Relaxed structures from a DFT study of N on O's site in Al2O3 (R-3c)

They can include metastable forms and reference structures, such as a clean host or a free molecule. Learned potentials proposed many of the starting structures, and made any amorphous part.

A periodic cell (Al32NO47, charge +1, net moment 2 μB), relaxed in HSE06:
80
Lattice="-4.7595 -8.2436 0 -9.5189 0 0 -4.7595 -2.7479 -8.6638" pbc="T T T"
Al -14.27 -8.233 -8.425
Al -9.528 -8.224 -8.429
Al -11.893 -4.117 -8.417
Al -7.16 -4.124 -8.436
O -13.365 -9.612 -7.583
O -8.597 -9.603 -7.604
O -11.17 -8.364 -7.577
O -15.931 -8.31 -7.613
O -13.546 -6.737 -7.579
O -8.789 -6.744 -7.585
O -10.979 -5.492 -7.576
O -6.199 -5.46 -7.576
O -8.799 -4.23 -7.583
O -11.172 -2.614 -7.586
O -6.45 -2.629 -7.601
O -13.528 -4.188 -7.537
Al -4.833 -2.708 -6.835
Al -11.892 -6.873 -6.739
Al -7.133 -6.819 -6.747
Al -9.519 -2.75 -6.74
Al -16.605 -9.494 -6.356
Al -11.914 -9.615 -6.263
Al -9.522 -5.502 -6.26
Al -14.256 -5.488 -6.246
O -10.191 -9.77 -5.43
O -15.008 -9.722 -5.432
O -12.622 -8.145 -5.41
O -7.857 -8.11 -5.436
O -15.195 -6.858 -5.419
O -10.435 -6.885 -5.413
O -12.615 -5.634 -5.396
O -7.862 -5.6 -5.422
O -10.247 -4.023 -5.401
O -5.43 -3.972 -5.403
N -12.621 -2.752 -5.418
O -8.058 -2.75 -5.415
Al -9.496 -8.254 -4.586
Al -14.281 -8.241 -4.573
Al -7.154 -4.128 -4.57
Al -11.843 -4.247 -4.478
Al -11.894 -6.92 -4.086
Al -7.133 -6.868 -4.093
Al -9.519 -2.748 -4.092
Al -4.834 -2.789 -3.997
O -10.959 -8.28 -3.258
O -6.219 -8.249 -3.258
O -8.786 -7.002 -3.253
O -6.411 -5.375 -3.255
O -8.799 -1.266 -3.25
O -4.009 -1.309 -3.296
O -13.548 -6.995 -3.247
O -11.171 -5.43 -3.218
O -8.604 -4.129 -3.25
O -3.837 -4.137 -3.23
O -11.17 -2.884 -3.245
O -6.451 -2.867 -3.231
Al -9.509 -5.508 -2.406
Al -4.768 -5.516 -2.404
Al -7.16 -1.372 -2.396
Al -2.373 -1.382 -2.415
Al -14.288 -8.248 -1.931
Al -9.526 -8.244 -1.924
Al -11.906 -4.125 -1.884
Al -7.155 -4.122 -1.91
O -12.633 -8.361 -1.089
O -7.875 -8.367 -1.103
O -10.246 -6.761 -1.086
O -5.498 -6.761 -1.087
O -12.834 -5.498 -1.084
O -8.068 -5.498 -1.083
O -10.246 -4.236 -1.083
O -5.498 -4.235 -1.082
O -7.875 -2.628 -1.066
O -3.114 -2.634 -1.081
O -10.445 -1.372 -1.079
O -5.684 -1.378 -1.09
Al -11.905 -6.87 -0.286
Al -7.153 -6.872 -0.258
Al -9.526 -2.75 -0.245
Al -4.768 -2.746 -0.238

A periodic cell (Al32NO47, net moment 1 μB), relaxed in HSE06:
80
Lattice="-4.7595 -8.2436 0 -9.5189 0 0 -4.7595 -2.7479 -8.6638" pbc="T T T"
Al -14.276 -8.24 -8.425
Al -9.526 -8.233 -8.428
Al -11.902 -4.116 -8.417
Al -7.142 -4.121 -8.426
O -13.359 -9.615 -7.584
O -8.602 -9.599 -7.609
O -15.925 -8.342 -7.591
O -11.177 -8.349 -7.586
O -8.793 -6.751 -7.583
O -13.552 -6.746 -7.58
O -10.977 -5.489 -7.577
O -6.215 -5.489 -7.582
O -8.789 -4.233 -7.584
O -11.159 -2.63 -7.599
O -6.428 -2.627 -7.591
O -13.541 -4.201 -7.541
Al -11.902 -6.865 -6.738
Al -7.139 -6.861 -6.74
Al -9.517 -2.754 -6.739
Al -4.791 -2.695 -6.742
Al -16.622 -9.591 -6.298
Al -11.919 -9.611 -6.26
Al -9.52 -5.5 -6.255
Al -14.28 -5.482 -6.247
O -14.986 -9.725 -5.421
O -10.278 -9.725 -5.422
O -12.633 -8.128 -5.416
O -7.867 -8.134 -5.425
O -15.203 -6.867 -5.414
O -10.443 -6.876 -5.416
O -12.627 -5.61 -5.405
O -7.873 -5.616 -5.415
O -10.229 -4.018 -5.408
O -5.52 -4.02 -5.409
N -12.785 -2.749 -5.416
O -8.065 -2.749 -5.415
Al -9.52 -8.261 -4.585
Al -14.278 -8.241 -4.574
Al -7.16 -4.131 -4.57
Al -11.863 -4.151 -4.532
Al -11.898 -6.88 -4.09
Al -7.143 -6.876 -4.092
Al -4.792 -2.804 -4.088
Al -9.516 -2.747 -4.09
O -6.219 -8.253 -3.254
O -4.022 -1.296 -3.29
O -10.973 -8.253 -3.249
O -13.551 -6.989 -3.246
O -8.792 -6.996 -3.249
O -11.167 -5.398 -3.238
O -6.419 -5.39 -3.243
O -8.6 -4.128 -3.245
O -3.842 -4.142 -3.221
O -11.158 -2.869 -3.231
O -6.427 -2.869 -3.24
O -8.791 -1.264 -3.247
Al -9.517 -5.503 -2.405
Al -4.766 -5.508 -2.402
Al -7.142 -1.377 -2.404
Al -2.383 -1.382 -2.412
Al -14.281 -8.25 -1.925
Al -9.526 -8.244 -1.929
Al -11.905 -4.127 -1.91
Al -7.144 -4.122 -1.918
O -12.629 -8.361 -1.083
O -7.873 -8.361 -1.095
O -10.25 -6.759 -1.087
O -5.496 -6.761 -1.091
O -12.825 -5.498 -1.083
O -8.066 -5.497 -1.083
O -10.248 -4.237 -1.078
O -5.495 -4.235 -1.077
O -7.874 -2.633 -1.071
O -3.111 -2.636 -1.083
O -10.441 -1.373 -1.075
O -5.681 -1.378 -1.091
Al -11.906 -6.869 -0.254
Al -7.144 -6.871 -0.247
Al -9.526 -2.75 -0.236
Al -4.762 -2.745 -0.242

A periodic cell (Al32NO47, charge -1), relaxed in HSE06:
80
Lattice="-4.7595 -8.2436 0 -9.5189 0 0 -4.7595 -2.7479 -8.6638" pbc="T T T"
Al -14.279 -8.249 -8.423
Al -9.517 -8.239 -8.428
Al -11.902 -4.118 -8.417
Al -7.127 -4.118 -8.419
O -13.351 -9.621 -7.585
O -8.603 -9.597 -7.62
O -15.922 -8.358 -7.575
O -11.172 -8.348 -7.592
O -13.549 -6.768 -7.586
O -8.789 -6.754 -7.584
O -10.976 -5.494 -7.578
O -6.223 -5.51 -7.592
O -13.564 -4.257 -7.615
O -8.783 -4.231 -7.584
O -11.146 -2.635 -7.613
O -6.393 -2.634 -7.581
Al -11.902 -6.873 -6.737
Al -7.136 -6.879 -6.738
Al -9.523 -2.748 -6.738
Al -4.708 -2.74 -6.707
Al -11.897 -9.624 -6.259
Al -14.278 -5.483 -6.258
Al -9.513 -5.498 -6.253
Al -16.678 -9.648 -6.215
O -14.982 -9.724 -5.42
O -10.294 -9.699 -5.408
O -12.629 -8.138 -5.419
O -7.87 -8.104 -5.416
O -15.196 -6.87 -5.415
O -10.436 -6.873 -5.418
O -12.629 -5.638 -5.417
O -7.869 -5.604 -5.413
O -10.222 -4.019 -5.413
O -5.536 -4.043 -5.425
N -12.843 -2.749 -5.415
O -8.061 -2.749 -5.416
Al -9.519 -8.258 -4.575
Al -14.273 -8.244 -4.579
Al -11.918 -4.094 -4.617
Al -7.137 -4.117 -4.573
Al -11.894 -6.863 -4.095
Al -7.142 -6.868 -4.095
Al -9.522 -2.75 -4.094
Al -4.706 -2.757 -4.124
O -6.217 -8.247 -3.254
O -11.163 -5.384 -3.258
O -6.392 -2.864 -3.252
O -10.982 -8.233 -3.241
O -13.548 -6.988 -3.25
O -8.789 -6.973 -3.247
O -6.412 -5.393 -3.24
O -8.591 -4.12 -3.247
O -3.843 -4.145 -3.212
O -11.144 -2.862 -3.219
O -8.783 -1.266 -3.248
O -4.045 -1.24 -3.218
Al -9.52 -5.493 -2.41
Al -4.757 -5.503 -2.404
Al -7.127 -1.381 -2.413
Al -2.382 -1.379 -2.415
Al -14.273 -8.249 -1.927
Al -9.518 -8.241 -1.922
Al -11.901 -4.125 -1.944
Al -7.132 -4.123 -1.93
O -12.625 -8.359 -1.087
O -7.864 -8.351 -1.078
O -10.248 -6.756 -1.085
O -5.491 -6.76 -1.095
O -12.812 -5.497 -1.085
O -8.058 -5.497 -1.085
O -10.248 -4.239 -1.084
O -5.491 -4.235 -1.073
O -7.864 -2.643 -1.091
O -3.107 -2.636 -1.083
O -10.44 -1.372 -1.086
O -5.68 -1.377 -1.082
Al -11.902 -6.869 -0.225
Al -7.132 -6.871 -0.238
Al -9.518 -2.753 -0.246
Al -4.755 -2.745 -0.242

A periodic cell (Al32NO47, charge +1), relaxed in HSE06:
80
Lattice="-4.7595 -8.2436 0 -9.5189 0 0 -4.7595 -2.7479 -8.6638" pbc="T T T"
Al -14.288 -8.218 -8.406
Al -9.542 -8.223 -8.417
Al -11.923 -4.106 -8.39
Al -7.158 -4.125 -8.436
O -13.379 -9.617 -7.597
O -8.615 -9.592 -7.57
O -15.934 -8.328 -7.57
O -11.197 -8.344 -7.595
O -13.552 -6.726 -7.573
O -8.802 -6.731 -7.597
O -10.983 -5.475 -7.585
O -6.22 -5.478 -7.593
O -8.804 -4.218 -7.596
O -6.457 -2.627 -7.62
O -13.546 -4.168 -7.503
O -11.2 -2.622 -7.542
Al -11.901 -6.851 -6.743
Al -7.151 -6.83 -6.745
Al -9.533 -2.747 -6.727
Al -4.837 -2.671 -6.747
Al -11.955 -9.601 -6.275
Al -16.613 -9.532 -6.254
Al -9.536 -5.482 -6.267
Al -14.272 -5.486 -6.246
O -10.33 -9.733 -5.453
O -7.872 -8.062 -5.46
O -14.973 -9.706 -5.408
O -12.629 -8.11 -5.411
O -15.199 -6.853 -5.408
O -10.451 -6.867 -5.425
O -12.621 -5.575 -5.398
O -7.896 -5.603 -5.417
O -10.255 -4.004 -5.407
O -5.539 -4.027 -5.424
O -8.075 -2.753 -5.416
N -12.792 -2.514 -5.123
Al -9.528 -8.267 -4.668
Al -14.267 -8.226 -4.567
Al -7.203 -4.152 -4.579
Al -11.859 -4.134 -4.487
Al -11.883 -6.886 -4.093
Al -7.139 -6.885 -4.095
Al -4.884 -2.96 -4.103
Al -9.499 -2.739 -4.087
O -3.685 -1.613 -3.832
O -10.886 -8.313 -3.251
O -6.202 -8.26 -3.26
O -8.793 -7.079 -3.238
O -13.526 -7.001 -3.233
O -11.157 -5.425 -3.225
O -6.421 -5.398 -3.247
O -3.847 -4.185 -3.215
O -8.593 -4.139 -3.248
O -11.082 -2.927 -3.176
O -6.434 -2.882 -3.227
O -8.768 -1.263 -3.235
Al -9.513 -5.49 -2.405
Al -4.77 -5.533 -2.387
Al -7.131 -1.386 -2.391
Al -2.288 -1.428 -2.428
Al -14.258 -8.249 -1.92
Al -11.899 -4.152 -1.885
Al -7.147 -4.133 -1.908
Al -9.589 -8.133 -1.824
O -7.9 -8.392 -1.168
O -12.607 -8.356 -1.069
O -5.497 -6.771 -1.089
O -12.837 -5.5 -1.058
O -8.08 -5.512 -1.094
O -10.244 -4.237 -1.058
O -5.503 -4.236 -1.078
O -7.867 -2.626 -1.057
O -3.122 -2.627 -1.13
O -10.434 -1.366 -1.073
O -5.644 -1.368 -1.123
O -10.289 -6.716 -1.047
Al -7.15 -6.878 -0.264
Al -11.937 -6.853 -0.207
Al -9.528 -2.745 -0.235
Al -4.765 -2.745 -0.249

A periodic cell (Al32NO47, charge +5), relaxed in DD-RSH-CAM:
80
Lattice="-4.7595 -8.2436 0 -9.5189 0 0 -4.7595 -2.7479 -8.6638" pbc="T T T"
Al -14.257 -8.24 -8.424
Al -9.469 -8.199 -8.389
Al -11.868 -4.195 -8.389
Al -7.205 -4.11 -8.404
Al -4.751 -2.748 -8.297
O -6.429 -2.634 -7.652
O -13.372 -9.64 -7.598
O -8.566 -9.616 -7.626
O -11.131 -8.388 -7.589
O -15.919 -8.302 -7.628
O -13.518 -6.758 -7.594
O -6.205 -5.446 -7.598
O -13.533 -4.242 -7.63
O -11.21 -2.651 -7.573
O -8.771 -6.748 -7.536
O -10.962 -5.523 -7.533
O -8.805 -4.239 -7.538
Al -11.867 -6.924 -6.735
Al -7.106 -6.796 -6.738
Al -9.565 -2.765 -6.731
Al -11.996 -9.674 -6.353
Al -16.588 -9.46 -6.424
Al -14.194 -5.528 -6.354
Al -9.523 -5.517 -6.129
O -15.06 -9.741 -5.459
O -12.6 -8.168 -5.451
O -15.188 -6.823 -5.456
O -5.494 -3.798 -5.458
O -7.87 -8.179 -5.423
O -10.429 -6.937 -5.374
O -12.628 -5.583 -5.409
O -7.842 -5.594 -5.38
O -10.3 -4.021 -5.372
O -8.094 -2.759 -5.415
N -4.838 -2.757 -5.415
O -5.495 -1.718 -5.374
Al -14.281 -8.243 -4.704
Al -9.435 -8.233 -4.478
Al -7.235 -4.087 -4.478
Al -11.828 -4.299 -4.409
Al -11.868 -6.963 -4.092
Al -7.108 -6.836 -4.096
Al -9.565 -2.749 -4.101
O -6.2 -8.235 -3.298
O -13.532 -7.01 -3.293
O -11.208 -2.863 -3.258
O -8.807 -1.274 -3.293
O -10.965 -8.313 -3.235
O -8.759 -7 -3.238
O -11.161 -5.455 -3.203
O -6.372 -5.37 -3.243
O -8.612 -4.118 -3.234
O -3.806 -4.144 -3.208
O -6.43 -2.881 -3.176
O -4.013 -1.273 -3.201
Al -4.75 -2.767 -2.537
Al -4.708 -5.557 -2.442
Al -9.497 -5.518 -2.407
Al -7.205 -1.404 -2.426
Al -2.347 -1.32 -2.442
Al -14.274 -8.256 -2.156
Al -9.495 -8.216 -1.895
Al -11.86 -4.166 -1.863
Al -7.177 -4.138 -1.893
O -5.425 -4.14 -1.158
O -3.217 -2.659 -1.155
O -7.851 -8.387 -1.092
O -10.232 -6.771 -1.082
O -12.837 -5.506 -1.084
O -8.054 -5.508 -1.084
O -10.232 -4.242 -1.086
O -7.85 -2.628 -1.077
O -5.606 -1.48 -1.146
O -12.729 -8.355 -1.014
O -5.425 -6.875 -1.008
O -10.366 -1.292 -1.021
Al -7.176 -6.875 -0.274
Al -11.86 -6.845 -0.304
Al -9.494 -2.797 -0.273
Al -4.755 -2.756 -0.007

A periodic cell (Al32NO47, charge +4, net moment 1 μB), relaxed in DD-RSH-CAM:
80
Lattice="-4.7595 -8.2436 0 -9.5189 0 0 -4.7595 -2.7479 -8.6638" pbc="T T T"
Al -14.248 -8.237 -8.421
Al -9.486 -8.179 -8.427
Al -11.859 -4.187 -8.419
Al -7.197 -4.117 -8.438
Al -4.73 -2.727 -7.948
O -6.453 -2.632 -7.661
O -13.36 -9.63 -7.586
O -8.533 -9.551 -7.633
O -11.14 -8.366 -7.609
O -15.905 -8.295 -7.624
O -13.535 -6.751 -7.584
O -8.774 -6.743 -7.55
O -6.214 -5.454 -7.615
O -13.516 -4.274 -7.633
O -8.798 -4.234 -7.553
O -11.209 -2.643 -7.559
O -10.962 -5.515 -7.544
Al -11.886 -6.909 -6.737
Al -7.11 -6.792 -6.739
Al -9.542 -2.761 -6.728
Al -16.56 -9.449 -6.411
Al -11.955 -9.66 -6.312
Al -14.233 -5.487 -6.306
Al -9.521 -5.525 -6.136
N -4.826 -2.748 -5.609
O -10.319 -9.896 -5.374
O -15.046 -9.735 -5.447
O -12.609 -8.158 -5.437
O -7.869 -8.186 -5.422
O -10.436 -6.94 -5.384
O -15.197 -6.83 -5.442
O -12.628 -5.585 -5.406
O -7.842 -5.6 -5.389
O -10.295 -4.028 -5.38
O -5.514 -3.88 -5.446
O -8.094 -2.76 -5.413
Al -14.281 -8.239 -4.651
Al -9.476 -8.319 -4.526
Al -7.16 -4.076 -4.509
Al -11.829 -4.297 -4.419
Al -11.867 -6.966 -4.092
Al -7.132 -6.847 -4.095
Al -9.543 -2.762 -4.101
O -6.198 -8.231 -3.281
O -13.527 -7.023 -3.271
O -11.207 -2.876 -3.275
O -8.816 -1.277 -3.271
O -10.969 -8.309 -3.226
O -8.777 -7.014 -3.25
O -11.156 -5.457 -3.212
O -6.381 -5.383 -3.234
O -3.802 -4.162 -3.211
O -8.599 -4.129 -3.247
O -6.436 -2.879 -3.163
O -4.005 -1.281 -3.206
Al -4.748 -2.778 -2.59
Al -4.722 -5.575 -2.442
Al -9.492 -5.523 -2.416
Al -7.209 -1.395 -2.423
Al -2.334 -1.329 -2.442
Al -14.279 -8.262 -2.066
Al -9.493 -8.214 -1.918
Al -11.859 -4.169 -1.875
Al -7.183 -4.139 -1.91
O -5.426 -4.137 -1.162
O -3.22 -2.664 -1.168
O -7.854 -8.378 -1.097
O -10.227 -6.773 -1.081
O -12.828 -5.502 -1.092
O -8.059 -5.505 -1.087
O -10.231 -4.246 -1.094
O -7.856 -2.635 -1.078
O -5.608 -1.471 -1.143
O -10.413 -1.339 -1.051
O -12.692 -8.366 -1.013
O -5.434 -6.83 -1.019
Al -7.17 -6.867 -0.271
Al -11.859 -6.843 -0.313
Al -9.504 -2.796 -0.269
Al -4.754 -2.745 -0.027

A periodic cell (Al32NO47, charge +3), relaxed in DD-RSH-CAM:
80
Lattice="-4.7595 -8.2436 0 -9.5189 0 0 -4.7595 -2.7479 -8.6638" pbc="T T T"
Al -14.245 -8.237 -8.433
Al -9.516 -8.191 -8.436
Al -11.851 -4.155 -8.434
Al -7.174 -4.139 -8.449
O -13.37 -9.632 -7.585
O -8.543 -9.559 -7.606
O -11.162 -8.381 -7.59
O -15.901 -8.278 -7.629
O -13.531 -6.754 -7.581
O -8.778 -6.742 -7.575
O -10.96 -5.513 -7.57
O -6.192 -5.466 -7.597
O -13.506 -4.263 -7.609
O -8.798 -4.243 -7.576
O -6.439 -2.637 -7.642
O -11.216 -2.619 -7.524
Al -4.734 -2.731 -7.315
Al -11.877 -6.895 -6.745
Al -7.129 -6.788 -6.749
Al -9.532 -2.776 -6.736
Al -16.511 -9.411 -6.41
Al -11.987 -9.637 -6.312
Al -14.242 -5.53 -6.301
Al -9.521 -5.521 -6.247
O -10.351 -9.798 -5.382
O -15.031 -9.727 -5.43
O -7.866 -8.178 -5.423
O -12.624 -8.144 -5.423
O -10.442 -6.91 -5.403
O -15.199 -6.85 -5.427
O -12.623 -5.586 -5.408
O -7.864 -5.616 -5.41
O -10.271 -4.035 -5.401
O -5.591 -3.962 -5.448
O -8.097 -2.76 -5.416
N -4.796 -2.756 -5.417
Al -14.279 -8.24 -4.585
Al -9.484 -8.229 -4.529
Al -7.227 -4.123 -4.517
Al -11.752 -4.348 -4.421
Al -11.89 -6.972 -4.08
Al -7.118 -6.864 -4.089
Al -9.531 -2.738 -4.095
Al -4.735 -2.785 -3.517
O -6.201 -8.245 -3.263
O -13.54 -7.015 -3.254
O -8.77 -7.005 -3.251
O -11.214 -2.895 -3.307
O -8.799 -1.271 -3.254
O -10.952 -8.293 -3.233
O -11.142 -5.48 -3.202
O -6.404 -5.379 -3.241
O -3.783 -4.199 -3.227
O -8.612 -4.128 -3.246
O -6.439 -2.875 -3.19
O -3.989 -1.253 -3.221
Al -4.757 -5.565 -2.394
Al -9.486 -5.525 -2.398
Al -7.174 -1.377 -2.382
Al -2.33 -1.36 -2.398
Al -14.276 -8.262 -1.969
Al -9.509 -8.238 -1.888
Al -7.143 -4.135 -1.889
Al -11.884 -4.148 -1.848
O -12.635 -8.368 -1.07
O -7.857 -8.374 -1.091
O -10.231 -6.771 -1.067
O -5.466 -6.78 -1.074
O -12.823 -5.507 -1.083
O -8.056 -5.505 -1.085
O -10.23 -4.243 -1.1
O -5.466 -4.234 -1.093
O -7.858 -2.641 -1.077
O -3.115 -2.647 -1.098
O -10.429 -1.385 -1.096
O -5.669 -1.385 -1.07
Al -11.884 -6.867 -0.321
Al -7.144 -6.876 -0.282
Al -9.507 -2.774 -0.278
Al -4.755 -2.751 -0.199

A periodic cell (Al32NO47, charge +2, net moment 1 μB), relaxed in DD-RSH-CAM:
80
Lattice="-4.7595 -8.2436 0 -9.5189 0 0 -4.7595 -2.7479 -8.6638" pbc="T T T"
Al -14.264 -8.251 -8.429
Al -9.531 -8.198 -8.449
Al -11.767 -4.079 -8.448
Al -7.135 -4.104 -8.447
O -13.355 -9.601 -7.581
O -8.597 -9.547 -7.608
O -15.917 -8.292 -7.615
O -11.174 -8.349 -7.575
O -13.553 -6.667 -7.584
O -8.767 -6.731 -7.596
O -10.955 -5.473 -7.57
O -6.115 -5.407 -7.566
O -8.768 -4.229 -7.595
O -11.104 -2.567 -7.627
O -6.44 -2.605 -7.604
O -13.198 -3.877 -7.018
Al -4.904 -2.512 -6.763
Al -11.89 -6.858 -6.738
Al -7.125 -6.816 -6.741
Al -9.493 -2.758 -6.738
Al -16.582 -9.499 -6.393
Al -11.971 -9.587 -6.253
Al -9.504 -5.514 -6.265
Al -14.286 -5.514 -6.146
N -12.673 -3.177 -5.902
O -15.032 -9.743 -5.431
O -10.238 -9.735 -5.399
O -12.651 -8.153 -5.404
O -7.856 -8.159 -5.437
O -15.213 -6.881 -5.4
O -10.436 -6.892 -5.423
O -12.626 -5.705 -5.373
O -7.851 -5.622 -5.427
O -10.203 -4.045 -5.409
O -5.486 -3.966 -5.356
O -8.069 -2.746 -5.41
Al -14.297 -8.271 -4.553
Al -9.501 -8.245 -4.58
Al -7.187 -4.142 -4.556
Al -11.813 -4.284 -4.542
Al -11.915 -6.943 -4.086
Al -7.137 -6.886 -4.085
Al -9.53 -2.76 -4.096
Al -4.908 -2.789 -3.956
O -8.789 -7.015 -3.259
O -11.182 -5.432 -3.251
O -3.847 -4.124 -3.282
O -11.198 -2.894 -3.297
O -4.03 -1.328 -3.306
O -10.977 -8.277 -3.24
O -6.227 -8.266 -3.247
O -13.567 -7.013 -3.234
O -6.427 -5.384 -3.246
O -8.617 -4.135 -3.234
O -6.492 -2.862 -3.185
O -8.816 -1.277 -3.234
Al -9.527 -5.528 -2.422
Al -4.777 -5.518 -2.414
Al -7.185 -1.356 -2.389
Al -2.395 -1.397 -2.438
Al -14.299 -8.246 -1.921
Al -9.52 -8.247 -1.93
Al -11.932 -4.133 -1.948
Al -7.159 -4.117 -1.895
O -7.864 -8.368 -1.106
O -10.243 -6.762 -1.103
O -5.501 -6.753 -1.086
O -12.84 -5.489 -1.116
O -8.081 -5.483 -1.071
O -10.282 -4.277 -1.12
O -5.494 -4.221 -1.083
O -3.083 -2.638 -1.096
O -5.668 -1.381 -1.089
O -12.635 -8.366 -1.046
O -7.904 -2.595 -0.994
O -10.411 -1.383 -1.045
Al -7.149 -6.859 -0.261
Al -11.905 -6.84 -0.315
Al -9.591 -2.862 -0.342
Al -4.726 -2.748 -0.24

A periodic cell (Al32NO47, charge +1, net moment 2 μB), relaxed in DD-RSH-CAM:
80
Lattice="-4.7595 -8.2436 0 -9.5189 0 0 -4.7595 -2.7479 -8.6638" pbc="T T T"
Al -14.27 -8.229 -8.428
Al -9.528 -8.225 -8.431
Al -11.896 -4.112 -8.416
Al -7.164 -4.125 -8.443
O -13.364 -9.608 -7.587
O -8.597 -9.604 -7.604
O -11.171 -8.363 -7.576
O -15.93 -8.307 -7.611
O -13.547 -6.733 -7.576
O -8.791 -6.741 -7.586
O -10.977 -5.489 -7.573
O -6.2 -5.457 -7.574
O -8.8 -4.229 -7.583
O -11.165 -2.603 -7.599
O -6.456 -2.627 -7.607
O -13.534 -4.179 -7.537
Al -4.851 -2.705 -6.845
Al -11.892 -6.87 -6.736
Al -7.135 -6.812 -6.744
Al -9.52 -2.748 -6.741
Al -16.592 -9.482 -6.371
Al -11.92 -9.612 -6.266
Al -9.521 -5.501 -6.261
Al -14.25 -5.481 -6.244
O -10.188 -9.775 -5.435
O -14.999 -9.718 -5.436
O -12.621 -8.144 -5.411
O -7.851 -8.11 -5.441
O -15.194 -6.854 -5.42
O -10.435 -6.888 -5.413
O -12.609 -5.636 -5.391
O -7.86 -5.6 -5.422
O -10.24 -4.027 -5.396
O -5.429 -3.969 -5.397
N -12.566 -2.752 -5.419
O -8.059 -2.749 -5.416
Al -9.492 -8.261 -4.588
Al -14.281 -8.241 -4.572
Al -7.161 -4.13 -4.566
Al -11.831 -4.259 -4.463
Al -11.895 -6.931 -4.088
Al -7.132 -6.872 -4.097
Al -9.519 -2.751 -4.092
Al -4.852 -2.792 -3.987
O -10.96 -8.285 -3.258
O -6.218 -8.252 -3.259
O -8.786 -7.007 -3.256
O -6.413 -5.376 -3.257
O -4.016 -1.317 -3.294
O -13.549 -6.998 -3.246
O -11.172 -5.432 -3.22
O -8.605 -4.134 -3.245
O -3.837 -4.137 -3.229
O -11.163 -2.893 -3.234
O -6.455 -2.868 -3.226
O -8.802 -1.266 -3.25
Al -9.511 -5.513 -2.404
Al -4.769 -5.516 -2.402
Al -7.165 -1.373 -2.389
Al -2.377 -1.387 -2.416
Al -14.291 -8.249 -1.935
Al -9.527 -8.246 -1.927
Al -11.906 -4.122 -1.877
Al -7.155 -4.122 -1.911
O -12.633 -8.361 -1.093
O -7.877 -8.368 -1.104
O -10.247 -6.76 -1.09
O -5.499 -6.76 -1.089
O -12.835 -5.497 -1.085
O -8.071 -5.496 -1.085
O -10.245 -4.236 -1.078
O -5.497 -4.236 -1.08
O -7.879 -2.628 -1.064
O -3.116 -2.635 -1.076
O -10.449 -1.373 -1.081
O -5.689 -1.376 -1.088
Al -11.907 -6.871 -0.293
Al -7.155 -6.871 -0.258
Al -9.528 -2.747 -0.241
Al -4.772 -2.744 -0.234

A periodic cell (Al32NO47, net moment 1 μB), relaxed in DD-RSH-CAM:
80
Lattice="-4.7595 -8.2436 0 -9.5189 0 0 -4.7595 -2.7479 -8.6638" pbc="T T T"
Al -14.277 -8.238 -8.425
Al -9.526 -8.232 -8.429
Al -11.904 -4.114 -8.416
Al -7.142 -4.12 -8.427
O -13.359 -9.615 -7.585
O -8.6 -9.596 -7.613
O -11.179 -8.35 -7.586
O -15.927 -8.344 -7.589
O -13.553 -6.742 -7.579
O -8.793 -6.748 -7.584
O -10.977 -5.488 -7.577
O -6.212 -5.487 -7.581
O -8.79 -4.233 -7.584
O -11.157 -2.623 -7.603
O -6.427 -2.624 -7.59
O -13.546 -4.202 -7.544
Al -11.901 -6.865 -6.736
Al -7.139 -6.858 -6.739
Al -9.517 -2.754 -6.736
Al -4.791 -2.692 -6.741
Al -16.618 -9.588 -6.302
Al -11.922 -9.609 -6.261
Al -9.52 -5.502 -6.258
Al -14.277 -5.479 -6.246
O -14.982 -9.723 -5.425
O -10.281 -9.727 -5.424
O -12.633 -8.126 -5.416
O -7.864 -8.13 -5.428
O -15.204 -6.866 -5.415
O -10.444 -6.877 -5.415
O -12.622 -5.614 -5.402
O -7.872 -5.619 -5.414
O -10.224 -4.022 -5.405
O -5.523 -4.018 -5.406
N -12.776 -2.75 -5.416
O -8.065 -2.75 -5.415
Al -9.518 -8.265 -4.584
Al -14.279 -8.241 -4.572
Al -7.162 -4.133 -4.569
Al -11.859 -4.154 -4.527
Al -11.899 -6.883 -4.091
Al -7.142 -6.878 -4.094
Al -4.792 -2.807 -4.089
Al -9.517 -2.744 -4.094
O -6.217 -8.253 -3.253
O -4.028 -1.295 -3.286
O -10.971 -8.255 -3.249
O -13.551 -6.992 -3.246
O -8.793 -6.998 -3.25
O -11.169 -5.395 -3.24
O -6.421 -5.389 -3.243
O -8.6 -4.127 -3.246
O -3.841 -4.145 -3.218
O -11.155 -2.874 -3.227
O -6.426 -2.872 -3.239
O -8.791 -1.262 -3.246
Al -9.517 -5.503 -2.404
Al -4.767 -5.51 -2.401
Al -7.142 -1.378 -2.402
Al -2.385 -1.385 -2.414
Al -14.283 -8.25 -1.927
Al -9.526 -8.244 -1.931
Al -11.906 -4.125 -1.909
Al -7.145 -4.123 -1.921
O -12.629 -8.363 -1.085
O -7.873 -8.364 -1.096
O -10.249 -6.757 -1.088
O -5.496 -6.76 -1.09
O -12.827 -5.497 -1.083
O -8.07 -5.497 -1.083
O -10.248 -4.24 -1.077
O -5.495 -4.237 -1.077
O -7.873 -2.633 -1.07
O -3.111 -2.634 -1.081
O -10.445 -1.374 -1.076
O -5.685 -1.378 -1.09
Al -11.907 -6.869 -0.257
Al -7.145 -6.872 -0.245
Al -9.526 -2.75 -0.235
Al -4.763 -2.744 -0.239
